Relaxed structures: GeSi4C4Sn

One point defect at a time was put into GeSi4C4Sn: C vacancy (4-fold site); C-on-Si antisite (4-fold site). The perfect cell has 30 atoms. Its lattice was held, and the atoms relaxed.

GeSi4C4Sn (Cm), relaxed in r2SCAN+D3(BJ):
{"group": "Cm", "cell": {"a": 5.544, "b": 17.847, "c": 3.095, "beta": 123.94}, "sites": [["C", "4b", 0.001, 0.2923, 0.0009], ["C", "4b", 0.0044, 0.1266, 0.0044], ["Ge", "2a", 0.4103, 0, 0.9108], ["Si", "4b", 0.2329, 0.1282, 0.7329], ["Si", "4b", 0.2424, 0.2938, 0.7423], ["Sn", "2a", 0.3785, 0.5, 0.8782]]}

A neutral C vacancy (4-fold site) in GeSi4C4Sn (Cm), 30-atom cell, relaxed in r2SCAN:
29
Lattice="-3.1059 0 4.6184 6.2117 0 4.6184 -1.5529 8.9572 2.3092" pbc="T T T"
Ge 1.361 0.022 1.825
Ge -1.244 0.001 1.876
C -1.466 3.712 2.298
C -1.534 6.698 2.281
Si 0.012 6.635 3.336
Si 0.103 3.656 3.514
Sn -0.034 0.023 4.236
C 0.043 5.252 4.577
C 0.006 2.268 4.719
C 3.099 5.21 4.686
C 3.096 2.185 4.753
Si -1.582 2.665 5.647
Si -1.563 5.186 5.561
Si 4.711 2.264 5.697
Si 4.698 5.266 5.723
Si 1.524 2.248 5.79
Si 1.522 5.28 5.761
Sn 1.404 8.952 6.297
C -1.546 6.471 6.929
C 1.474 3.724 6.96
C 1.522 6.729 6.957
Si 3.117 6.721 7.934
Si 3.1 3.739 8.021
Si -0.03 6.593 8.006
Si -0.047 3.635 8.213
Sn 3.194 0.036 8.549
Ge -0.067 8.891 8.921
C 3.077 5.301 9.14
C 3.109 2.313 9.205

A neutral C vacancy (4-fold site) in GeSi4C4Sn (Cm), 30-atom cell, relaxed in r2SCAN+D3(BJ):
29
Lattice="-3.0952 0 4.5999 6.1903 0 4.5999 -1.5476 8.9235 2.3" pbc="T T T"
Ge 1.36 0.026 1.825
Ge -1.243 0.003 1.87
C -1.456 3.699 2.287
Si 0.01 6.614 3.328
Si 0.115 3.642 3.494
Sn -0.031 0.019 4.218
C 0.042 5.231 4.56
C 3.083 2.175 4.732
C 0.006 2.255 4.695
C 3.088 5.191 4.668
Si -1.558 5.161 5.542
Si -1.577 2.649 5.624
Si 4.695 2.255 5.672
Si 4.682 5.246 5.698
Si 1.515 5.261 5.74
Si 1.517 2.238 5.768
Sn 1.403 8.92 6.279
C 1.464 3.711 6.933
C -1.541 6.451 6.901
C 1.516 6.708 6.929
C 4.662 6.678 6.869
Si 3.107 6.699 7.904
Si 3.09 3.724 7.985
Si -0.03 6.572 7.978
Si -0.059 3.623 8.176
Sn 3.184 0.035 8.514
Ge -0.068 8.858 8.888
C 3.067 5.28 9.103
C 3.099 2.298 9.163

A neutral C-on-Si antisite (4-fold site) in GeSi4C4Sn (Cm), 30-atom cell, relaxed in r2SCAN:
30
Lattice="-3.1059 0 4.6184 6.2117 0 4.6184 -1.5529 8.9572 2.3092" pbc="T T T"
C -1.563 3.719 2.336
Si -0.011 6.644 3.39
Si 0.024 3.676 3.466
Sn 3.192 0.076 3.899
Sn -0.089 0.007 3.986
Ge -0.041 8.933 4.259
C 3.095 2.512 4.51
C 3.107 5.085 4.507
C -0.01 5.22 4.631
C -0.017 2.237 4.666
C -3.079 2.309 4.728
C -3.096 5.234 4.655
Si 1.551 2.332 5.676
Si 4.62 2.363 5.656
Si 1.545 5.198 5.725
Si 4.645 5.233 5.721
Si -1.514 2.297 5.787
Si -1.529 5.25 5.778
Ge 4.426 0.033 6.445
C 1.587 6.647 6.886
C 4.645 6.666 6.943
C -1.56 6.705 6.958
C -1.398 3.712 7.08
C 1.406 3.683 7.059
Si 0.031 6.612 7.944
Si 3.095 6.638 7.987
C -0.003 3.712 8.071
Si 3.073 3.69 8.093
Ge 0.279 8.954 8.708
Sn 3.097 0.02 8.794

A neutral C-on-Si antisite (4-fold site) in GeSi4C4Sn (Cm), 30-atom cell, relaxed in PBEsol:
30
Lattice="-3.1002 0 4.6183 6.2011 0 4.6189 -1.5501 8.9383 2.3092" pbc="T T T"
C -1.561 3.713 2.335
Si -0.013 6.625 3.383
Si 0.028 3.669 3.461
Sn 3.173 0.079 3.919
Sn -0.068 0.007 4.009
Ge -0.042 8.913 4.244
C 3.087 2.518 4.506
C 3.101 5.049 4.493
C -0.01 5.207 4.629
C -0.014 2.23 4.662
C -3.072 2.303 4.725
C -3.089 5.22 4.656
Si 1.55 2.337 5.683
Si 4.608 2.357 5.654
Si 1.544 5.182 5.722
Si 4.633 5.216 5.713
Si -1.508 2.297 5.79
Si -1.524 5.234 5.779
Ge 4.442 0.033 6.46
C 1.585 6.641 6.881
C 4.634 6.655 6.932
C -1.556 6.693 6.953
C -1.377 3.708 7.09
C 1.383 3.682 7.075
Si 0.031 6.592 7.947
Si 3.091 6.626 7.989
C -0.003 3.708 8.066
Si 3.065 3.686 8.09
Ge 0.253 8.934 8.715
Sn 3.093 0.022 8.791

A neutral C-on-Si antisite (4-fold site) in GeSi4C4Sn (Cm), 30-atom cell, relaxed in r2SCAN+D3(BJ):
30
Lattice="-3.0952 0 4.5999 6.1903 0 4.5999 -1.5476 8.9235 2.3" pbc="T T T"
C -1.558 3.706 2.326
Si -0.011 6.621 3.377
Si 0.024 3.662 3.45
Sn 3.18 0.076 3.884
Sn -0.086 0.006 3.973
Ge -0.041 8.899 4.241
C 3.084 2.498 4.49
C 3.096 5.064 4.488
C -0.017 2.224 4.644
C -3.086 5.214 4.636
C -0.009 5.2 4.612
C -3.068 2.297 4.707
Si 4.603 2.351 5.635
Si 1.546 2.321 5.655
Si 1.54 5.178 5.702
Si 4.628 5.214 5.697
Si -1.508 2.286 5.765
Si -1.524 5.23 5.755
Ge 4.413 0.033 6.426
C 1.581 6.627 6.856
C 4.628 6.645 6.913
C -1.555 6.683 6.927
C 1.399 3.67 7.031
C -1.392 3.699 7.051
Si 0.031 6.59 7.914
C -0.003 3.698 8.037
Si 3.084 6.616 7.958
Si 3.062 3.676 8.059
Ge 0.275 8.92 8.676
Sn 3.085 0.02 8.761
